Relaxed structures: Pb3S2Se

One point defect at a time was put into Pb3S2Se: S vacancy; Pb vacancy (next to 2 S and 4 Se). The perfect cell has 30 atoms. Its lattice was held, and the atoms relaxed.

A neutral S vacancy in Pb3S2Se (I4/mmm), 30-atom cell, relaxed in PBEsol (Quantum ESPRESSO):
{"group": "I4", "cell": {"a": 9.439, "c": 17.889}, "sites": [["Pb", "2a", 0, 0, 0.0779], ["Pb", "2a", 0, 0, 0.4301], ["Pb", "2a", 0, 0, 0.7745], ["Pb", "8c", 0.099, 0.6993, 0.601], ["Pb", "8c", 0.0997, 0.703, 0.2696], ["Pb", "8c", 0.1012, 0.7, 0.9304], ["S", "2a", 0, 0, 0.2704], ["S", "8c", 0.0978, 0.6979, 0.4336], ["S", "8c", 0.1006, 0.7008, 0.7677], ["Se", "2a", 0, 0, 0.6077], ["Se", "8c", 0.1004, 0.7034, 0.0992]]}

A neutral Pb vacancy (next to 2 S and 4 Se) in Pb3S2Se (I4/mmm), 30-atom cell, relaxed in PBEsol (Quantum ESPRESSO):
{"group": "I4/m", "cell": {"a": 9.439, "c": 17.889}, "sites": [["Pb", "4e", 0, 0, 0.1709], ["Pb", "8h", 0.1002, 0.6961, 0], ["Pb", "16i", 0.0982, 0.7049, 0.331], ["S", "4e", 0, 0, 0.3284], ["S", "16i", 0.0999, 0.6985, 0.1661], ["Se", "2a", 0, 0, 0], ["Se", "8h", 0.1, 0.6939, 0.5]]}
